Crystal record: MnCrC2 (Amm2)

MnCrC2 was modelled from MnVC2 (Amm2; itself made from CrB by substitution) by replacing V by Cr.

The geometry is from PBEsol (GPAW, 550 eV cutoff) under symmetry constraints. Values from the machine-learned potential PET-OMat-S follow a separate relaxation.

Computing times, on virtual CPUs of a shared server
Method | k-points | One run
PBEsol (GPAW) | 15×13×13 | 1.8 min on 2 CPUs
r2SCAN (VASP) | 15×13×13 | not given
PET-OMat-S | n/a | under 1 s on 1 CPU
One run is the wall time to compute the 4-atom cell from scratch, at fixed geometry with those k-points, plus any analysis of its bands, orbitals and charges, which differs between methods.

A machine-learned potential finds that this structure, once disturbed, distorts and gains at least 30 meV per atom. The density of states is a broadened average over interpolated bands, and can be 20% or more from the value at the Fermi level itself. The properties listed below are for a state with no moment on Cr or Mn. The formation energy's elemental references include diamond-cubic C and antiferromagnetic fcc Mn. The Fermi velocity is from interpolated bands, which at times puts it 10 to 20% too low.

The crystal is orthorhombic (Amm2). Its primitive cell in POSCAR format:
MnCrC2
1.0
2.5469 0 0
0 1.7301 3.4899
0 -1.7301 3.4899
C Cr Mn
2 1 1
Direct
0.5 0.4386 0.4386
0 0.5598 0.5598
0 0.8408 0.8408
0.5 0.1607 0.1607

At 0 K, PET-OMat-S finds it unstable against strain. In PBEsol it is unstable against its elements.

Method | Formation energy (eV/atom) | Volume per atom (Å³) | Density of states at E_F (states/eV per atom) | Mean Fermi velocity (10⁵ m/s)
PBEsol | 0.307 | 7.69 | 0.47 | 3.7
PET-OMat-S | 0.361 | 7.87 | n/a | n/a

It has no band gap in PBEsol, and the states at the Fermi level are mainly Mn d and Cr d.